Magnetic moments of SrNiFeF7 (C2)

The starting structure is that of BaCuFeF7 (C2), with Cu replaced by Ni, and Ba replaced by Sr.

Method
VASP relaxed the atoms and the lattice in PBE+U, with PBE PAW potentials (F, Fe_pv, Ni_pv, Sr_sv), a 520 eV cutoff, Gaussian smearing of 0.05 eV, U = 5.3 eV on Fe d, U = 6.2 eV on Ni d and 3×3×5 k-points along the computed cell's own vectors. r2SCAN was run once at that geometry, with no U, from the same starting spins. The spins are collinear and spin–orbit coupling is left out, so no moment has an orbital part. An atom's moment is the part within a sphere round it, so the atoms' moments needn't add up to the cell's. In a test, such moments on V to Ni lay typically 0.2 to 0.4 μB from measured ordered moments. In a test, a search of spin orders like the one below ended with antiparallel spins for three in four known antiferromagnets, and with parallel ones for seven in eight ferromagnets.

Computing times, on virtual CPUs of a shared Intel Xeon server
Method | k-points | Work | Runs | Total CPU time
PBE+U (VASP) | 3×3×5 | 1 cell of 20 atoms, relaxed | 12 | 7.8 h
r2SCAN (VASP) | 3×3×5 | 1 cell of 20 atoms, fixed geometry | 1 | 1.8 h
A total includes any relaxation, mostly from another method's geometry, and further runs for band edges, spin states, other properties or references, whose cells and meshes can differ.

The PBE+U formation energy is against the pure elements, each relaxed by the same method but with no U on Fe or Ni. It includes the fitted corrections of Wang et al. (2021) that the Materials Project uses: −0.462 eV for each F, −2.256 eV for each Fe and −2.541 eV for each Ni. In a test on known compounds, such values lay typically 0.05 eV per atom from measured enthalpies, and over 0.18 in one case of ten. It doesn't show whether the crystal is stable against other compounds.

Structure
The crystal is monoclinic (C2). Its 20-atom cell in fractional coordinates:
a, b, c = 7.325, 7.325, 5.47 Å; α, β, γ = 110.1°, 110.1°, 85.11°
F 0.664 0.5821 0.2754
F 0.4179 0.336 0.7246
F 0.3279 0.4173 0.2254
F 0.5827 0.6721 0.7746
F 0.0364 0.4589 0.4779
F 0.5411 0.9636 0.5221
F 0.9586 0.5229 0.0044
F 0.4771 0.0414 0.9956
F 0.8207 0.931 0.2499
F 0.069 0.1793 0.7501
F 0.1773 0.0781 0.2384
F 0.9219 0.8227 0.7616
F 0.199 0.801 0.5
F 0.8045 0.1955 0
Fe 0.0786 0.2987 0.1289
Fe 0.7013 0.9214 0.8711
Ni 0.9232 0.7017 0.3713
Ni 0.2983 0.0768 0.6287
Sr 0.6625 0.3375 0.5
Sr 0.3378 0.6622 0

Spin moments in μB, in the same order of atoms:
PBE+U: 0.02 −0.02 0.09 −0.09 0.09 −0.09 0.09 −0.09 −0.07 0.07 0.07 −0.07 0.00 0.00 4.41 −4.41 1.83 −1.83 0.00 0.00
r2SCAN: 0.04 −0.04 0.12 −0.12 0.12 −0.12 0.11 −0.11 −0.08 0.08 0.08 −0.08 0.00 0.00 4.26 −4.26 1.74 −1.74 0.00 0.00

Results
Property | Method and value
Net spin moment of the 20-atom cell | PBE+U gives 0.00 μB, r2SCAN gives 0.00 μB
Formation energy | PBE+U gives −3.018 eV/atom
Volume | PBE+U gives 12.93 Å³ per atom

In PBE+U the state given has antiparallel spins that cancel, and a gap at the computed k-points. Its spins started with sizes of 5 μB on Fe and 3 μB on Ni. The crystal was first relaxed from a start with parallel spins, and two other patterns of signs were then tried at that geometry. The lower lay 17 meV per atom of Fe or Ni below the first state, so it was relaxed in its turn and is the one given. The first had parallel spins, with a net moment of 14.00 μB for this cell. An order that wasn't tried may lie lower. The relaxation kept the symmetry of the atoms and their starting spins. Any distortions of under 0.02 Å were then averaged out.